Relaxed structures: AuIn2

In AuIn2, a fraction x of the Au atoms was replaced by Ni. Every composition used one cell of 12 atoms with 4 of these sites, and the atoms and the lattice relaxed.

AuIn2 (Fm-3m), relaxed in vdW-DF-cx (SIESTA):
{"group": "Fm-3m", "cell": {"a": 6.582}, "sites": [["Au", "4a", 0, 0, 0], ["In", "8c", 0.25, 0.25, 0.25]]}

NiAu3In8 (Pm-3m), relaxed in PBEsol (VASP):
{"group": "Pm-3m", "cell": {"a": 6.43}, "sites": [["Au", "3c", 0, 0.5, 0.5], ["In", "8g", 0.2398, 0.2398, 0.2398], ["Ni", "1a", 0, 0, 0]]}

NiAu3In8 (Pm-3m), relaxed in LDA (Quantum ESPRESSO):
{"group": "Pm-3m", "cell": {"a": 6.349}, "sites": [["Au", "3c", 0, 0.5, 0.5], ["In", "8g", 0.2397, 0.2397, 0.2397], ["Ni", "1a", 0, 0, 0]]}

NiAu3In8 (Pm-3m), relaxed in OFR2 (VASP):
{"group": "Pm-3m", "cell": {"a": 6.422}, "sites": [["Au", "3c", 0, 0.5, 0.5], ["In", "8g", 0.2397, 0.2397, 0.2397], ["Ni", "1a", 0, 0, 0]]}

NiAu3In8 (Pm-3m), relaxed in vdW-DF-cx (SIESTA):
{"group": "Pm-3m", "cell": {"a": 6.471}, "sites": [["Au", "3c", 0, 0.5, 0.5], ["In", "8g", 0.2401, 0.2401, 0.2401], ["Ni", "1a", 0, 0, 0]]}

NiAuIn4 (P4/mmm), relaxed in LDA (Quantum ESPRESSO):
{"group": "P4/mmm", "cell": {"a": 4.363, "c": 6.414}, "sites": [["Au", "1d", 0.5, 0.5, 0.5], ["In", "4i", 0, 0.5, 0.2307], ["Ni", "1a", 0, 0, 0]]}

NiAuIn4 (P4/mmm), relaxed in OFR2 (VASP):
{"group": "P4/mmm", "cell": {"a": 4.423, "c": 6.479}, "sites": [["Au", "1d", 0.5, 0.5, 0.5], ["In", "4i", 0, 0.5, 0.2314], ["Ni", "1a", 0, 0, 0]]}

NiAuIn4 (P4/mmm), relaxed in vdW-DF-cx (SIESTA):
{"group": "P4/mmm", "cell": {"a": 4.448, "c": 6.519}, "sites": [["Au", "1d", 0.5, 0.5, 0.5], ["In", "4i", 0, 0.5, 0.2314], ["Ni", "1a", 0, 0, 0]]}

Ni3AuIn8 (Pm-3m), relaxed in r2SCAN (VASP):
{"group": "Pm-3m", "cell": {"a": 6.279}, "sites": [["Au", "1b", 0.5, 0.5, 0.5], ["In", "8g", 0.2419, 0.2419, 0.2419], ["Ni", "3d", 0, 0, 0.5]]}

Ni3AuIn8 (Pm-3m), relaxed in PBEsol (VASP):
{"group": "Pm-3m", "cell": {"a": 6.239}, "sites": [["Au", "1b", 0.5, 0.5, 0.5], ["In", "8g", 0.242, 0.242, 0.242], ["Ni", "3d", 0, 0, 0.5]]}

Ni3AuIn8 (Pm-3m), relaxed in LDA (Quantum ESPRESSO):
{"group": "Pm-3m", "cell": {"a": 6.155}, "sites": [["Au", "1b", 0.5, 0.5, 0.5], ["In", "8g", 0.2418, 0.2418, 0.2418], ["Ni", "3d", 0, 0, 0.5]]}

Ni3AuIn8 (Pm-3m), relaxed in OFR2 (VASP):
{"group": "Pm-3m", "cell": {"a": 6.237}, "sites": [["Au", "1b", 0.5, 0.5, 0.5], ["In", "8g", 0.242, 0.242, 0.242], ["Ni", "3d", 0, 0, 0.5]]}

Ni3AuIn8 (Pm-3m), relaxed in vdW-DF-cx (SIESTA):
{"group": "Pm-3m", "cell": {"a": 6.27}, "sites": [["Au", "1b", 0.5, 0.5, 0.5], ["In", "8g", 0.242, 0.242, 0.242], ["Ni", "3d", 0, 0, 0.5]]}

NiIn2 (Fm-3m), relaxed in LDA (Quantum ESPRESSO):
{"group": "Fm-3m", "cell": {"a": 6.048}, "sites": [["In", "8c", 0.25, 0.25, 0.25], ["Ni", "4a", 0, 0, 0]]}

NiIn2 (Fm-3m), relaxed in OFR2 (VASP):
{"group": "Fm-3m", "cell": {"a": 6.132}, "sites": [["In", "8c", 0.25, 0.25, 0.25], ["Ni", "4a", 0, 0, 0]]}

NiIn2 (Fm-3m), relaxed in vdW-DF-cx (SIESTA):
{"group": "Fm-3m", "cell": {"a": 6.159}, "sites": [["In", "8c", 0.25, 0.25, 0.25], ["Ni", "4a", 0, 0, 0]]}
